Relaxed structures: BaRuIrAs2

Films of BaRuIrAs2 with (100) faces were cut to different thicknesses. Each has the bulk's composition, and bare surfaces. The in-plane lattice was held at the bulk's, and all atoms relaxed.

The (100) surface of BaRuIrAs2 (I-4m2), 4.1 Å film, relaxed in r2SCAN:
10
Lattice="4.1181 0 0 0 12.7252 0 0 0 15.0457" pbc="T T F"
As 2.059 2.986 5.446
Ru 0 3.695 6.332
As 2.059 9.708 6.319
Ir 0 9.022 7.246
Ba 2.059 6.401 7.419
Ba 0 0.039 7.626
Ir 2.059 2.66 7.8
As 0 3.345 8.727
Ru 2.059 10.058 8.714
As 0 9.349 9.599

The (100) surface of BaRuIrAs2 (I-4m2), 4.1 Å film, relaxed in PBEsol:
10
Lattice="4.0913 0 0 0 12.4706 0 0 0 15.0457" pbc="T T F"
As 2.046 2.988 5.446
As 2.046 9.488 6.286
Ru 0 3.648 6.371
Ir 0 8.812 7.248
Ba 2.046 6.241 7.429
Ba 0 0.006 7.617
Ir 2.046 2.577 7.798
Ru 2.046 9.883 8.674
As 0 3.252 8.759
As 0 9.223 9.599

The (100) surface of BaRuIrAs2 (I-4m2), 6.1 Å film, relaxed in r2SCAN:
15
Lattice="4.1181 0 0 0 12.7252 0 0 0 17.0913" pbc="T T F"
Ba 2.059 6.615 6.267
As 2.059 10.485 6.345
As 2.059 2.097 6.466
Ru 0 3.32 6.625
Ir 0 9.357 6.616
Ir 2.059 3.349 8.546
As 0 4.687 8.546
As 0 8.005 8.546
Ru 2.059 9.316 8.546
Ba 0 12.696 8.546
Ru 0 3.32 10.466
Ir 0 9.357 10.475
As 2.059 2.097 10.625
As 2.059 10.485 10.746
Ba 2.059 6.615 10.825

The (100) surface of BaRuIrAs2 (I-4m2), 6.1 Å film, relaxed in PBEsol:
15
Lattice="4.0913 0 0 0 12.4706 0 0 0 17.0913" pbc="T T F"
Ba 2.046 6.474 6.262
As 2.046 10.32 6.373
As 2.046 2.033 6.462
Ru 0 3.254 6.635
Ir 0 9.167 6.63
Ir 2.046 3.276 8.546
As 0 4.63 8.546
As 0 7.794 8.546
Ru 2.046 9.121 8.546
Ba 0 12.447 8.546
Ru 0 3.254 10.457
Ir 0 9.167 10.461
As 2.046 2.033 10.629
As 2.046 10.32 10.718
Ba 2.046 6.474 10.829

The (100) surface of BaRuIrAs2 (I-4m2), 8.2 Å film, relaxed in r2SCAN:
20
Lattice="4.1181 0 0 0 12.7252 0 0 0 19.137" pbc="T T F"
As 2.059 2.362 6.001
Ru 0 3.532 6.308
Ba 2.059 6.675 6.423
As 2.059 10.193 6.589
Ir 0 9.129 7.068
Ba 0 12.676 7.77
Ir 2.059 3.357 8.2
As 0 4.653 8.44
Ru 2.059 9.359 8.953
As 0 8.053 9.196
As 2.059 1.691 9.941
Ru 0 2.997 10.184
As 2.059 11.015 10.697
Ir 0 9.72 10.937
Ba 2.059 6.313 11.367
Ir 2.059 2.767 12.069
As 0 3.83 12.548
Ba 0 0.313 12.714
Ru 2.059 9.894 12.829
As 0 8.724 13.136

The (100) surface of BaRuIrAs2 (I-4m2), 8.2 Å film, relaxed in PBEsol:
20
Lattice="4.0913 0 0 0 12.4706 0 0 0 19.137" pbc="T T F"
As 2.046 2.339 6.103
Ru 0 3.51 6.437
Ba 2.046 6.478 6.387
As 2.046 10.008 6.514
Ir 0 8.914 6.984
Ba 0 12.408 7.827
Ir 2.046 3.311 8.32
As 0 4.616 8.571
Ru 2.046 9.159 8.858
As 0 7.844 9.116
As 2.046 1.609 10.021
Ru 0 2.924 10.279
As 2.046 10.852 10.566
Ir 0 9.546 10.817
Ba 2.046 6.173 11.31
Ir 2.046 2.679 12.153
As 0 3.773 12.623
Ba 0 0.242 12.75
Ru 2.046 9.746 12.7
As 0 8.574 13.034
